Relaxed structures: Ti4Ta4SiGe3

Biaxial strain was applied to Ti4Ta4SiGe3 in the (100) plane. Positive strain is tensile. Indices refer to the conventional cell of the ordered crystal (Amm2). On the tetragonal axes of the simpler crystal in which Si and Ge aren't told apart, (100) is of the type {110}. The atoms and the rest of the lattice relaxed, so that the only stress is the imposed one.

Ti4Ta4SiGe3 (Amm2), relaxed in r2SCAN-L (VASP):
{"group": "Amm2", "cell": {"a": 5.38, "b": 5.38, "c": 14.122}, "sites": [["Ge", "2a", 0, 0, 0.6435], ["Ge", "2b", 0.5, 0, 0.1429], ["Ge", "2b", 0.5, 0, 0.8558], ["Si", "2a", 0, 0, 0.3593], ["Ta", "8f", 0.2494, 0.2494, 0.499], ["Ti", "2a", 0, 0, 0.1752], ["Ti", "2a", 0, 0, 0.8279], ["Ti", "2b", 0.5, 0, 0.3276], ["Ti", "2b", 0.5, 0, 0.6718]]}

Ti4Ta4SiGe3 (Amm2), relaxed in rev-vdW-DF2 (CP2K):
{"group": "Amm2", "cell": {"a": 5.362, "b": 5.362, "c": 14.219}, "sites": [["Ge", "2a", 0, 0, 0.6438], ["Ge", "2b", 0.5, 0, 0.1433], ["Ge", "2b", 0.5, 0, 0.8554], ["Si", "2a", 0, 0, 0.3591], ["Ta", "8f", 0.2494, 0.2494, 0.4989], ["Ti", "2a", 0, 0, 0.1761], ["Ti", "2a", 0, 0, 0.8273], ["Ti", "2b", 0.5, 0, 0.327], ["Ti", "2b", 0.5, 0, 0.6723]]}

Ti4Ta4SiGe3 (Amm2), -2.4% biaxial strain in the (100) plane, relaxed in PBEsol (our DFT code):
{"group": "Amm2", "cell": {"a": 5.375, "b": 5.186, "c": 13.741}, "sites": [["Ge", "2a", 0, 0, 0.3559], ["Ge", "2b", 0.5, 0, 0.1446], ["Ge", "2b", 0.5, 0, 0.8564], ["Si", "2a", 0, 0, 0.6417], ["Ta", "8f", 0.2494, 0.2496, 0.5008], ["Ti", "2a", 0, 0, 0.1723], ["Ti", "2a", 0, 0, 0.8251], ["Ti", "2b", 0.5, 0, 0.3279], ["Ti", "2b", 0.5, 0, 0.6727]]}

Ti4Ta4SiGe3 (Amm2), -2.4% biaxial strain in the (100) plane, relaxed in r2SCAN (our DFT code):
{"group": "Amm2", "cell": {"a": 5.414, "b": 5.225, "c": 13.815}, "sites": [["Ge", "2a", 0, 0, 0.3562], ["Ge", "2b", 0.5, 0, 0.1442], ["Ge", "2b", 0.5, 0, 0.8568], ["Si", "2a", 0, 0, 0.6412], ["Ta", "8f", 0.2494, 0.2495, 0.5009], ["Ti", "2a", 0, 0, 0.1724], ["Ti", "2a", 0, 0, 0.8249], ["Ti", "2b", 0.5, 0, 0.3278], ["Ti", "2b", 0.5, 0, 0.6728]]}

Ti4Ta4SiGe3 (Amm2), -2.4% biaxial strain in the (100) plane, relaxed in HSE03 (our DFT code):
{"group": "Amm2", "cell": {"a": 5.41, "b": 5.222, "c": 13.787}, "sites": [["Ge", "2a", 0, 0, 0.3564], ["Ge", "2b", 0.5, 0, 0.144], ["Ge", "2b", 0.5, 0, 0.857], ["Si", "2a", 0, 0, 0.6412], ["Ta", "8f", 0.2493, 0.2495, 0.5009], ["Ti", "2a", 0, 0, 0.173], ["Ti", "2a", 0, 0, 0.8242], ["Ti", "2b", 0.5, 0, 0.3272], ["Ti", "2b", 0.5, 0, 0.6734]]}

Ti4Ta4SiGe3 (Amm2), -2.4% biaxial strain in the (100) plane, relaxed in HSE06 (our DFT code):
{"group": "Amm2", "cell": {"a": 5.404, "b": 5.217, "c": 13.782}, "sites": [["Ge", "2a", 0, 0, 0.6435], ["Ge", "2b", 0.5, 0, 0.143], ["Ge", "2b", 0.5, 0, 0.8561], ["Si", "2a", 0, 0, 0.3588], ["Ta", "8f", 0.2493, 0.2494, 0.4991], ["Ti", "2a", 0, 0, 0.1759], ["Ti", "2a", 0, 0, 0.8268], ["Ti", "2b", 0.5, 0, 0.3265], ["Ti", "2b", 0.5, 0, 0.673]]}

Ti4Ta4SiGe3 (Amm2), -1.2% biaxial strain in the (100) plane, relaxed in PBEsol (our DFT code):
{"group": "Amm2", "cell": {"a": 5.342, "b": 5.25, "c": 13.91}, "sites": [["Ge", "2a", 0, 0, 0.3564], ["Ge", "2b", 0.5, 0, 0.1441], ["Ge", "2b", 0.5, 0, 0.8569], ["Si", "2a", 0, 0, 0.6411], ["Ta", "8f", 0.2495, 0.2495, 0.5009], ["Ti", "2a", 0, 0, 0.1728], ["Ti", "2a", 0, 0, 0.8245], ["Ti", "2b", 0.5, 0, 0.3274], ["Ti", "2b", 0.5, 0, 0.6732]]}

Ti4Ta4SiGe3 (Amm2), -1.2% biaxial strain in the (100) plane, relaxed in r2SCAN (our DFT code):
{"group": "Amm2", "cell": {"a": 5.382, "b": 5.29, "c": 13.985}, "sites": [["Ge", "2a", 0, 0, 0.3568], ["Ge", "2b", 0.5, 0, 0.1437], ["Ge", "2b", 0.5, 0, 0.8573], ["Si", "2a", 0, 0, 0.6407], ["Ta", "8f", 0.2494, 0.2494, 0.5009], ["Ti", "2a", 0, 0, 0.1728], ["Ti", "2a", 0, 0, 0.8244], ["Ti", "2b", 0.5, 0, 0.3274], ["Ti", "2b", 0.5, 0, 0.6732]]}

Ti4Ta4SiGe3 (Amm2), -1.2% biaxial strain in the (100) plane, relaxed in HSE03 (our DFT code):
{"group": "Amm2", "cell": {"a": 5.378, "b": 5.286, "c": 13.957}, "sites": [["Ge", "2a", 0, 0, 0.3569], ["Ge", "2b", 0.5, 0, 0.1436], ["Ge", "2b", 0.5, 0, 0.8574], ["Si", "2a", 0, 0, 0.6407], ["Ta", "8f", 0.2494, 0.2494, 0.5009], ["Ti", "2a", 0, 0, 0.1734], ["Ti", "2a", 0, 0, 0.8237], ["Ti", "2b", 0.5, 0, 0.3268], ["Ti", "2b", 0.5, 0, 0.6738]]}

Ti4Ta4SiGe3 (Amm2), -1.2% biaxial strain in the (100) plane, relaxed in HSE06 (our DFT code):
{"group": "Amm2", "cell": {"a": 5.374, "b": 5.281, "c": 13.952}, "sites": [["Ge", "2a", 0, 0, 0.357], ["Ge", "2b", 0.5, 0, 0.1435], ["Ge", "2b", 0.5, 0, 0.8575], ["Si", "2a", 0, 0, 0.6407], ["Ta", "8f", 0.2494, 0.2494, 0.5009], ["Ti", "2a", 0, 0, 0.1736], ["Ti", "2a", 0, 0, 0.8236], ["Ti", "2b", 0.5, 0, 0.3266], ["Ti", "2b", 0.5, 0, 0.6739]]}

Ti4Ta4SiGe3 (Amm2), +1.2% biaxial strain in the (100) plane, relaxed in PBEsol (our DFT code):
{"group": "Amm2", "cell": {"a": 5.288, "b": 5.377, "c": 14.248}, "sites": [["Ge", "2a", 0, 0, 0.6425], ["Ge", "2b", 0.5, 0, 0.142], ["Ge", "2b", 0.5, 0, 0.857], ["Si", "2a", 0, 0, 0.3601], ["Ta", "8f", 0.2495, 0.2494, 0.4991], ["Ti", "2a", 0, 0, 0.1764], ["Ti", "2a", 0, 0, 0.8264], ["Ti", "2b", 0.5, 0, 0.3261], ["Ti", "2b", 0.5, 0, 0.6733]]}

Ti4Ta4SiGe3 (Amm2), +1.2% biaxial strain in the (100) plane, relaxed in r2SCAN (our DFT code):
{"group": "Amm2", "cell": {"a": 5.329, "b": 5.418, "c": 14.325}, "sites": [["Ge", "2a", 0, 0, 0.6422], ["Ge", "2b", 0.5, 0, 0.1417], ["Ge", "2b", 0.5, 0, 0.8573], ["Si", "2a", 0, 0, 0.3605], ["Ta", "8f", 0.2495, 0.2494, 0.499], ["Ti", "2a", 0, 0, 0.1764], ["Ti", "2a", 0, 0, 0.8266], ["Ti", "2b", 0.5, 0, 0.3262], ["Ti", "2b", 0.5, 0, 0.6732]]}

Ti4Ta4SiGe3 (Amm2), +1.2% biaxial strain in the (100) plane, relaxed in HSE03 (our DFT code):
{"group": "Amm2", "cell": {"a": 5.325, "b": 5.414, "c": 14.296}, "sites": [["Ge", "2a", 0, 0, 0.6421], ["Ge", "2b", 0.5, 0, 0.1415], ["Ge", "2b", 0.5, 0, 0.8574], ["Si", "2a", 0, 0, 0.3604], ["Ta", "8f", 0.2495, 0.2493, 0.499], ["Ti", "2a", 0, 0, 0.1772], ["Ti", "2a", 0, 0, 0.8259], ["Ti", "2b", 0.5, 0, 0.3256], ["Ti", "2b", 0.5, 0, 0.6739]]}

Ti4Ta4SiGe3 (Amm2), +1.2% biaxial strain in the (100) plane, relaxed in HSE06 (our DFT code):
{"group": "Amm2", "cell": {"a": 5.321, "b": 5.409, "c": 14.291}, "sites": [["Ge", "2a", 0, 0, 0.642], ["Ge", "2b", 0.5, 0, 0.1415], ["Ge", "2b", 0.5, 0, 0.8575], ["Si", "2a", 0, 0, 0.3604], ["Ta", "8f", 0.2495, 0.2493, 0.499], ["Ti", "2a", 0, 0, 0.1774], ["Ti", "2a", 0, 0, 0.8258], ["Ti", "2b", 0.5, 0, 0.3254], ["Ti", "2b", 0.5, 0, 0.6741]]}

Ti4Ta4SiGe3 (Amm2), +2.4% biaxial strain in the (100) plane, relaxed in PBEsol (our DFT code):
{"group": "Amm2", "cell": {"a": 5.265, "b": 5.441, "c": 14.417}, "sites": [["Ge", "2a", 0, 0, 0.6419], ["Ge", "2b", 0.5, 0, 0.1415], ["Ge", "2b", 0.5, 0, 0.8575], ["Si", "2a", 0, 0, 0.3607], ["Ta", "8f", 0.2496, 0.2494, 0.499], ["Ti", "2a", 0, 0, 0.1767], ["Ti", "2a", 0, 0, 0.8261], ["Ti", "2b", 0.5, 0, 0.3259], ["Ti", "2b", 0.5, 0, 0.6736]]}

Ti4Ta4SiGe3 (Amm2), +2.4% biaxial strain in the (100) plane, relaxed in r2SCAN-L (VASP):
{"group": "Amm2", "cell": {"a": 5.334, "b": 5.509, "c": 14.46}, "sites": [["Ge", "2a", 0, 0, 0.6423], ["Ge", "2b", 0.5, 0, 0.1418], ["Ge", "2b", 0.5, 0, 0.8569], ["Si", "2a", 0, 0, 0.3605], ["Ta", "8f", 0.2495, 0.2493, 0.4989], ["Ti", "2a", 0, 0, 0.1759], ["Ti", "2a", 0, 0, 0.8276], ["Ti", "2b", 0.5, 0, 0.3273], ["Ti", "2b", 0.5, 0, 0.6722]]}

Ti4Ta4SiGe3 (Amm2), +2.4% biaxial strain in the (100) plane, relaxed in r2SCAN (our DFT code):
{"group": "Amm2", "cell": {"a": 5.307, "b": 5.482, "c": 14.494}, "sites": [["Ge", "2a", 0, 0, 0.6416], ["Ge", "2b", 0.5, 0, 0.1411], ["Ge", "2b", 0.5, 0, 0.8578], ["Si", "2a", 0, 0, 0.3611], ["Ta", "8f", 0.2495, 0.2493, 0.4989], ["Ti", "2a", 0, 0, 0.1767], ["Ti", "2a", 0, 0, 0.8264], ["Ti", "2b", 0.5, 0, 0.3261], ["Ti", "2b", 0.5, 0, 0.6734]]}

Ti4Ta4SiGe3 (Amm2), +2.4% biaxial strain in the (100) plane, relaxed in HSE03 (our DFT code):
{"group": "Amm2", "cell": {"a": 5.304, "b": 5.478, "c": 14.465}, "sites": [["Ge", "2a", 0, 0, 0.6415], ["Ge", "2b", 0.5, 0, 0.141], ["Ge", "2b", 0.5, 0, 0.8579], ["Si", "2a", 0, 0, 0.361], ["Ta", "8f", 0.2495, 0.2493, 0.4989], ["Ti", "2a", 0, 0, 0.1776], ["Ti", "2a", 0, 0, 0.8257], ["Ti", "2b", 0.5, 0, 0.3253], ["Ti", "2b", 0.5, 0, 0.6742]]}

Ti4Ta4SiGe3 (Amm2), +2.4% biaxial strain in the (100) plane, relaxed in HSE06 (our DFT code):
{"group": "Amm2", "cell": {"a": 5.299, "b": 5.473, "c": 14.46}, "sites": [["Ge", "2a", 0, 0, 0.6414], ["Ge", "2b", 0.5, 0, 0.1409], ["Ge", "2b", 0.5, 0, 0.858], ["Si", "2a", 0, 0, 0.361], ["Ta", "8f", 0.2495, 0.2493, 0.4989], ["Ti", "2a", 0, 0, 0.1778], ["Ti", "2a", 0, 0, 0.8255], ["Ti", "2b", 0.5, 0, 0.3252], ["Ti", "2b", 0.5, 0, 0.6744]]}

Ti4Ta4SiGe3 (Amm2), +2.4% biaxial strain in the (100) plane, relaxed in rev-vdW-DF2 (CP2K):
{"group": "Amm2", "cell": {"a": 5.313, "b": 5.49, "c": 14.56}, "sites": [["Ge", "2a", 0, 0, 0.6429], ["Ge", "2b", 0.5, 0, 0.1424], ["Ge", "2b", 0.5, 0, 0.8563], ["Si", "2a", 0, 0, 0.3602], ["Ta", "8f", 0.2495, 0.2493, 0.4988], ["Ti", "2a", 0, 0, 0.177], ["Ti", "2a", 0, 0, 0.8268], ["Ti", "2b", 0.5, 0, 0.3265], ["Ti", "2b", 0.5, 0, 0.6729]]}

Ti4Ta4SiGe3 (Amm2), +2.4% biaxial strain in the (100) plane, other dimensions held, relaxed in PBEsol (our DFT code):
{"group": "Amm2", "cell": {"a": 5.314, "b": 5.441, "c": 14.417}, "sites": [["Ge", "2a", 0, 0, 0.6418], ["Ge", "2b", 0.5, 0, 0.1413], ["Ge", "2b", 0.5, 0, 0.8576], ["Si", "2a", 0, 0, 0.3608], ["Ta", "8f", 0.2495, 0.2494, 0.499], ["Ti", "2a", 0, 0, 0.1763], ["Ti", "2a", 0, 0, 0.8266], ["Ti", "2b", 0.5, 0, 0.3263], ["Ti", "2b", 0.5, 0, 0.6732]]}

Ti4Ta4SiGe3 (Amm2), +2.4% biaxial strain in the (100) plane, other dimensions held, relaxed in r2SCAN (our DFT code):
{"group": "Amm2", "cell": {"a": 5.354, "b": 5.482, "c": 14.494}, "sites": [["Ge", "2a", 0, 0, 0.6416], ["Ge", "2b", 0.5, 0, 0.141], ["Ge", "2b", 0.5, 0, 0.8579], ["Si", "2a", 0, 0, 0.3612], ["Ta", "8f", 0.2495, 0.2493, 0.4989], ["Ti", "2a", 0, 0, 0.1762], ["Ti", "2a", 0, 0, 0.8268], ["Ti", "2b", 0.5, 0, 0.3265], ["Ti", "2b", 0.5, 0, 0.673]]}

Ti4Ta4SiGe3 (Amm2), +2.4% biaxial strain in the (100) plane, other dimensions held, relaxed in HSE03 (our DFT code):
{"group": "Amm2", "cell": {"a": 5.351, "b": 5.478, "c": 14.465}, "sites": [["Ge", "2a", 0, 0, 0.6414], ["Ge", "2b", 0.5, 0, 0.1409], ["Ge", "2b", 0.5, 0, 0.858], ["Si", "2a", 0, 0, 0.3611], ["Ta", "8f", 0.2495, 0.2493, 0.4989], ["Ti", "2a", 0, 0, 0.1771], ["Ti", "2a", 0, 0, 0.8261], ["Ti", "2b", 0.5, 0, 0.3257], ["Ti", "2b", 0.5, 0, 0.6738]]}

Ti4Ta4SiGe3 (Amm2), +2.4% biaxial strain in the (100) plane, other dimensions held, relaxed in HSE06 (our DFT code):
{"group": "Amm2", "cell": {"a": 5.346, "b": 5.473, "c": 14.46}, "sites": [["Ge", "2a", 0, 0, 0.6414], ["Ge", "2b", 0.5, 0, 0.1409], ["Ge", "2b", 0.5, 0, 0.8581], ["Si", "2a", 0, 0, 0.3611], ["Ta", "8f", 0.2495, 0.2493, 0.4989], ["Ti", "2a", 0, 0, 0.1773], ["Ti", "2a", 0, 0, 0.8259], ["Ti", "2b", 0.5, 0, 0.3255], ["Ti", "2b", 0.5, 0, 0.674]]}
